V13Cu3 (P4/mmm)

V13Cu3 was derived from V13Ni3 (P4/mmm; itself made from Fe13Co3 by substitution) by replacing Ni by Cu.

The geometry is from PBEsol (VASP, 500 eV cutoff) under symmetry constraints. Values from the machine-learned potential MACE-MPA-0 follow a separate relaxation.

Computing times, on virtual CPUs of a shared server
Method | k-points | One run
PBEsol (VASP) | 5×5×5 | not given
SCAN (GPAW) | 5×5×5 | 32 min on 8 CPUs
MACE-MPA-0 | n/a | under 1 s on 1 CPU
One run is the wall time to compute the 16-atom cell from scratch, at fixed geometry with those k-points, plus any analysis of its bands, orbitals and charges, which differs between methods.

The density of states is a broadened average over interpolated bands, and can be 20% or more from the value at the Fermi level itself.

The crystal is tetragonal (P4/mmm). Its primitive cell in extended XYZ format, in Å:
16
Lattice="5.7903 0 0 0 5.7903 0 0 0 6.0456" pbc="T T T"
V 2.895 0 3.023
V 4.354 1.436 4.525
V 1.436 4.354 1.52
V 1.436 4.354 4.525
V 1.436 1.436 4.525
V 0 0 3.023
V 4.354 1.436 1.52
V 4.354 4.354 4.525
V 4.354 4.354 1.52
V 0 2.895 3.023
V 2.895 0 0
V 1.436 1.436 1.52
V 0 2.895 0
Cu 0 0 0
Cu 2.895 2.895 3.023
Cu 2.895 2.895 0

Property | Method and value
Formation energy (eV/atom) | PBEsol gives 0.079, MACE-MPA-0 gives 0.068
Volume per atom (Å³) | PBEsol gives 12.67, MACE-MPA-0 gives 13.00
Bulk modulus (GPa) | MACE-MPA-0 gives 160
Density of states within 0.4 eV of E_F (states/eV per atom) | PBEsol gives 1.23

It has no band gap in PBEsol, and the states at the Fermi level are mainly V d.

At 0 K, MACE-MPA-0 finds no imaginary vibration at the zone centre. In PBEsol it is unstable against its elements.